Crystal record: Pb4Cr2O7 (Cmce)

The starting structure is that of Ca4Mn2O7 (Cmce), with Mn replaced by Cr, and Ca replaced by Pb.

Method
VASP relaxed the atoms and the lattice in PBE+U, with PBE PAW potentials (O, Cr_pv, Pb_d), a 520 eV cutoff, Gaussian smearing of 0.05 eV, U = 3.7 eV on Cr d and 5×5×2 k-points along the computed cell's own vectors. r2SCAN was run once at that geometry, with no U, from the same starting spins. Its potential for Cr has the 3p shell in the core. The spins are collinear and spin–orbit coupling is left out, so no moment has an orbital part. An atom's moment is the part within a sphere round it, so the atoms' moments needn't add up to the cell's. In a test, such moments on V to Ni lay typically 0.2 to 0.4 μB from measured ordered moments. In a test, a search of spin orders like the one below ended with antiparallel spins for three in four known antiferromagnets, and with parallel ones for seven in eight ferromagnets.

Computing times, on virtual CPUs of a shared Intel Xeon server
Method | k-points | Work | Runs | Total CPU time
PBE+U (VASP) | 5×5×2 | 1 cell of 26 atoms, relaxed | 6 | 9.9 h
r2SCAN (VASP) | 5×5×2 | 1 cell of 26 atoms, fixed geometry | 1 | 3.5 h
A total includes any relaxation, mostly from another method's geometry, and further runs for band edges, spin states, other properties or references, whose cells and meshes can differ.

A machine-learned potential finds that the relaxed structure, once disturbed, distorts and gains about 8 meV per atom or more. The PBE+U formation energy is against the pure elements, each relaxed by the same method but with no U on Cr. It includes the fitted corrections of Wang et al. (2021) that the Materials Project uses: −0.687 eV for each O and −1.999 eV for each Cr. In a test on known compounds, such values lay typically 0.05 eV per atom from measured enthalpies, and over 0.18 in one case of ten. It doesn't show whether the crystal is stable against other compounds.

Results
Net spin moment of the 26-atom cell: PBE+U gives 0.00 μB, r2SCAN gives 0.00 μB
Formation energy: PBE+U gives −1.645 eV/atom
Volume: PBE+U gives 16.16 Å³ per atom

In PBE+U the state given has antiparallel spins that cancel, and a gap at the computed k-points. Its spins started with sizes of 4 μB on Cr. The crystal was first relaxed from a start with parallel spins, and two other patterns of signs were then tried at that geometry. The lower lay 13 meV per atom of Cr below the first state, so it was relaxed in its turn and is the one given. The first had parallel spins, with a net moment of 12.00 μB for this cell. An order that wasn't tried may lie lower. The relaxation kept the symmetry of the atoms and their starting spins. Any distortions of under 0.02 Å were then averaged out.

Structure
The crystal is orthorhombic (Cmce). Its 26-atom cell in extended XYZ format, in Å:
26
Lattice="7.1035 -2.7499 0 7.1035 2.7499 0 0 0 10.7538" pbc="T T T"
O 7.104 0 0
O 0 0 5.377
O 7.104 -2.231 8.532
O 7.104 0.519 7.599
O 7.104 -0.519 3.155
O 7.104 2.231 2.222
O 5.162 1.035 4.321
O 9.045 -1.715 1.056
O 9.045 1.715 9.698
O 5.162 -1.035 6.433
O 9.045 -1.035 6.433
O 5.162 1.715 9.698
O 9.045 1.035 4.321
O 5.162 -1.715 1.056
Cr 7.104 -1.403 1.411
Cr 7.104 -1.347 6.788
Cr 7.104 1.347 3.966
Cr 7.104 1.403 9.343
Pb 9.192 -1.32 4.107
Pb 5.015 1.43 1.27
Pb 5.015 -1.43 9.484
Pb 9.192 1.32 6.647
Pb 5.015 -1.32 4.107
Pb 9.192 1.43 1.27
Pb 9.192 -1.43 9.484
Pb 5.015 1.32 6.647

Spin moments in μB, in the same order of atoms:
PBE+U: 0.00 0.00 0.03 0.03 −0.03 −0.03 −0.01 −0.01 0.01 0.01 0.01 0.01 −0.01 −0.01 2.90 −2.90 2.90 −2.90 0.00 0.00 0.00 0.00 0.00 0.00 0.00 0.00
r2SCAN: 0.00 0.00 0.02 0.02 −0.02 −0.02 0.01 0.01 −0.01 −0.01 −0.01 −0.01 0.01 0.01 2.82 −2.82 2.82 −2.82 0.00 0.00 0.00 0.00 0.00 0.00 0.00 0.00